Relaxed structures: Li3OCl

One point defect at a time was put into Li3OCl: O vacancy; Cl vacancy. The perfect cell has 40 atoms. Its lattice was held, and the atoms relaxed.

Li3OCl (Pm-3m), relaxed in LDA (VASP):
{"group": "Pm-3m", "cell": {"a": 3.786}, "sites": [["Cl", "1b", 0.5, 0.5, 0.5], ["Li", "3d", 0, 0, 0.5], ["O", "1a", 0, 0, 0]]}

A neutral O vacancy in Li3OCl (Pm-3m), 40-atom cell, relaxed in r2SCAN (VASP):
{"group": "Pm-3m", "cell": {"a": 7.678}, "sites": [["Cl", "8g", 0.2516, 0.2516, 0.2516], ["Li", "6e", 0, 0, 0.2591], ["Li", "6f", 0.2511, 0.5, 0.5], ["Li", "12h", 0, 0.2512, 0.5], ["O", "1b", 0.5, 0.5, 0.5], ["O", "3c", 0, 0.5, 0.5], ["O", "3d", 0, 0, 0.5]]}

A neutral O vacancy in Li3OCl (Pm-3m), 40-atom cell, relaxed in PBEsol (Quantum ESPRESSO):
{"group": "Pm-3m", "cell": {"a": 7.679}, "sites": [["Cl", "8g", 0.2515, 0.2515, 0.2515], ["Li", "6e", 0, 0, 0.2589], ["Li", "6f", 0.251, 0.5, 0.5], ["Li", "12h", 0, 0.2513, 0.5], ["O", "1b", 0.5, 0.5, 0.5], ["O", "3c", 0, 0.5, 0.5], ["O", "3d", 0, 0, 0.5]]}

A neutral O vacancy in Li3OCl (Pm-3m), 40-atom cell, relaxed in LDA (VASP):
{"group": "Pm-3m", "cell": {"a": 7.572}, "sites": [["Cl", "8g", 0.2512, 0.2512, 0.2512], ["Li", "6e", 0, 0, 0.2579], ["Li", "6f", 0.2509, 0.5, 0.5], ["Li", "12h", 0, 0.2511, 0.5], ["O", "1b", 0.5, 0.5, 0.5], ["O", "3c", 0, 0.5, 0.5], ["O", "3d", 0, 0, 0.5]]}

A neutral Cl vacancy in Li3OCl (Pm-3m), 40-atom cell, spin-polarized, relaxed in r2SCAN (VASP):
{"group": "Pm-3m", "cell": {"a": 7.678}, "sites": [["Cl", "1b", 0.5, 0.5, 0.5], ["Cl", "3c", 0, 0.5, 0.5], ["Cl", "3d", 0, 0, 0.5], ["Li", "12i", 0, 0.2487, 0.2487], ["Li", "12j", 0.249, 0.249, 0.5], ["O", "8g", 0.2491, 0.2491, 0.2491]]}

A neutral Cl vacancy in Li3OCl (Pm-3m), 40-atom cell, spin-polarized, relaxed in PBEsol (Quantum ESPRESSO):
{"group": "Pm-3m", "cell": {"a": 7.679}, "sites": [["Cl", "1b", 0.5, 0.5, 0.5], ["Cl", "3c", 0, 0.5, 0.5], ["Cl", "3d", 0, 0, 0.5], ["Li", "12i", 0, 0.2491, 0.2491], ["Li", "12j", 0.2491, 0.2491, 0.5], ["O", "8g", 0.2493, 0.2493, 0.2493]]}

A neutral Cl vacancy in Li3OCl (Pm-3m), 40-atom cell, spin-polarized, relaxed in LDA (VASP):
{"group": "Pm-3m", "cell": {"a": 7.572}, "sites": [["Cl", "1b", 0.5, 0.5, 0.5], ["Cl", "3c", 0, 0.5, 0.5], ["Cl", "3d", 0, 0, 0.5], ["Li", "12i", 0, 0.2493, 0.2493], ["Li", "12j", 0.249, 0.249, 0.5], ["O", "8g", 0.2493, 0.2493, 0.2493]]}
